Relaxed structures: HfSe2

A uniaxial stress strained HfSe2 along [1-100]. Positive strain is tensile. The atoms and the rest of the lattice relaxed, so that the only stress is the imposed one.

HfSe2 (P-3m1), relaxed in HSE06+D3 (VASP):
{"group": "P-3m1", "cell": {"a": 3.736, "c": 6.332}, "sites": [["Hf", "1a", 0, 0, 0], ["Se", "2d", "1/3", "2/3", 0.2458]]}

HfSe2 (P-3m1), relaxed in LDA (SIESTA):
{"group": "P-3m1", "cell": {"a": 3.667, "c": 5.918}, "sites": [["Hf", "1a", 0, 0, 0], ["Se", "2d", "1/3", "2/3", 0.2649]]}

HfSe2 (P-3m1), +1.5% uniaxial strain along [1-100], relaxed in HSE06+D3 (VASP):
{"group": "C2/m", "cell": {"a": 6.568, "b": 3.726, "c": 6.32, "beta": 90.23}, "sites": [["Hf", "2a", 0, 0, 0], ["Se", "4i", 0.1669, 0.5, 0.7553]]}

HfSe2 (P-3m1), +1.5% uniaxial strain along [1-100], relaxed in rev-vdW-DF2 (VASP):
{"group": "C2/m", "cell": {"a": 6.565, "b": 3.724, "c": 6.151, "beta": 90.26}, "sites": [["Hf", "2a", 0, 0, 0], ["Se", "4i", 0.1669, 0.5, 0.7445]]}

HfSe2 (P-3m1), +1.5% uniaxial strain along [1-100], relaxed in r2SCAN+D3(BJ) (VASP):
{"group": "C2/m", "cell": {"a": 6.582, "b": 3.734, "c": 6.182, "beta": 90.27}, "sites": [["Hf", "2a", 0, 0, 0], ["Se", "4i", 0.1668, 0.5, 0.7502]]}

HfSe2 (P-3m1), +1.5% uniaxial strain along [1-100], relaxed in r2SCAN+rVV10 (VASP):
{"group": "C2/m", "cell": {"a": 6.59, "b": 3.739, "c": 6.191, "beta": 90.27}, "sites": [["Hf", "2a", 0, 0, 0], ["Se", "4i", 0.1668, 0.5, 0.7502]]}

HfSe2 (P-3m1), +1.5% uniaxial strain along [1-100], relaxed in LDA (SIESTA):
{"group": "C2/m", "cell": {"a": 6.447, "b": 3.656, "c": 5.899, "beta": 90.26}, "sites": [["Hf", "2a", 0, 0, 0], ["Se", "4i", 0.1671, 0.5, 0.7359]]}

HfSe2 (P-3m1), +3% uniaxial strain along [1-100], relaxed in HSE06+D3 (VASP):
{"group": "C2/m", "cell": {"a": 6.665, "b": 3.718, "c": 6.303, "beta": 90.4}, "sites": [["Hf", "2a", 0, 0, 0], ["Se", "4i", 0.1673, 0.5, 0.7563]]}

HfSe2 (P-3m1), +3% uniaxial strain along [1-100], relaxed in rev-vdW-DF2 (VASP):
{"group": "C2/m", "cell": {"a": 6.662, "b": 3.716, "c": 6.131, "beta": 90.52}, "sites": [["Hf", "2a", 0, 0, 0], ["Se", "4i", 0.1671, 0.5, 0.7453]]}

HfSe2 (P-3m1), +3% uniaxial strain along [1-100], relaxed in r2SCAN+D3(BJ) (VASP):
{"group": "C2/m", "cell": {"a": 6.679, "b": 3.725, "c": 6.163, "beta": 90.46}, "sites": [["Hf", "2a", 0, 0, 0], ["Se", "4i", 0.1671, 0.5, 0.7511]]}

HfSe2 (P-3m1), +3% uniaxial strain along [1-100], relaxed in r2SCAN+rVV10 (VASP):
{"group": "C2/m", "cell": {"a": 6.688, "b": 3.73, "c": 6.172, "beta": 90.49}, "sites": [["Hf", "2a", 0, 0, 0], ["Se", "4i", 0.167, 0.5, 0.7511]]}

HfSe2 (P-3m1), +3% uniaxial strain along [1-100], relaxed in LDA (SIESTA):
{"group": "C2/m", "cell": {"a": 6.543, "b": 3.647, "c": 5.881, "beta": 90.46}, "sites": [["Hf", "2a", 0, 0, 0], ["Se", "4i", 0.1677, 0.5, 0.7369]]}

HfSe2 (P-3m1), +4.5% uniaxial strain along [1-100], relaxed in HSE06+D3 (VASP):
{"group": "C2/m", "cell": {"a": 6.762, "b": 3.711, "c": 6.284, "beta": 90.49}, "sites": [["Hf", "2a", 0, 0, 0], ["Se", "4i", 0.1678, 0.5, 0.7573]]}

HfSe2 (P-3m1), +4.5% uniaxial strain along [1-100], relaxed in rev-vdW-DF2 (VASP):
{"group": "C2/m", "cell": {"a": 6.759, "b": 3.708, "c": 6.11, "beta": 90.66}, "sites": [["Hf", "2a", 0, 0, 0], ["Se", "4i", 0.1675, 0.5, 0.7462]]}

HfSe2 (P-3m1), +4.5% uniaxial strain along [1-100], relaxed in r2SCAN+D3(BJ) (VASP):
{"group": "C2/m", "cell": {"a": 6.776, "b": 3.717, "c": 6.142, "beta": 90.62}, "sites": [["Hf", "2a", 0, 0, 0], ["Se", "4i", 0.1674, 0.5, 0.752]]}

HfSe2 (P-3m1), +4.5% uniaxial strain along [1-100], relaxed in r2SCAN+rVV10 (VASP):
{"group": "C2/m", "cell": {"a": 6.785, "b": 3.722, "c": 6.149, "beta": 90.66}, "sites": [["Hf", "2a", 0, 0, 0], ["Se", "4i", 0.1672, 0.5, 0.7519]]}

HfSe2 (P-3m1), +4.5% uniaxial strain along [1-100], relaxed in LDA (SIESTA):
{"group": "C2/m", "cell": {"a": 6.638, "b": 3.638, "c": 5.865, "beta": 90.56}, "sites": [["Hf", "2a", 0, 0, 0], ["Se", "4i", 0.1685, 0.5, 0.738]]}

HfSe2 (P-3m1), +4.5% uniaxial strain along [1-100], other dimensions held, relaxed in HSE06+D3 (VASP):
{"group": "C2/m", "cell": {"a": 6.762, "b": 3.736, "c": 6.332, "beta": 90.0}, "sites": [["Hf", "2a", 0, 0, 0], ["Se", "4i", 0.1693, 0.5, 0.7598]]}

HfSe2 (P-3m1), +4.5% uniaxial strain along [1-100], other dimensions held, relaxed in rev-vdW-DF2 (VASP):
{"group": "C2/m", "cell": {"a": 6.759, "b": 3.734, "c": 6.166, "beta": 90.0}, "sites": [["Hf", "2a", 0, 0, 0], ["Se", "4i", 0.1695, 0.5, 0.7491]]}

HfSe2 (P-3m1), +4.5% uniaxial strain along [1-100], other dimensions held, relaxed in r2SCAN+D3(BJ) (VASP):
{"group": "C2/m", "cell": {"a": 6.776, "b": 3.744, "c": 6.199, "beta": 90.0}, "sites": [["Hf", "2a", 0, 0, 0], ["Se", "4i", 0.1693, 0.5, 0.7549]]}

HfSe2 (P-3m1), +4.5% uniaxial strain along [1-100], other dimensions held, relaxed in r2SCAN+rVV10 (VASP):
{"group": "C2/m", "cell": {"a": 6.785, "b": 3.749, "c": 6.21, "beta": 90.0}, "sites": [["Hf", "2a", 0, 0, 0], ["Se", "4i", 0.1692, 0.5, 0.755]]}

HfSe2 (P-3m1), +4.5% uniaxial strain along [1-100], other dimensions held, relaxed in LDA (SIESTA):
{"group": "C2/m", "cell": {"a": 6.638, "b": 3.667, "c": 5.917, "beta": 90.0}, "sites": [["Hf", "2a", 0, 0, 0], ["Se", "4i", 0.1699, 0.5, 0.741]]}
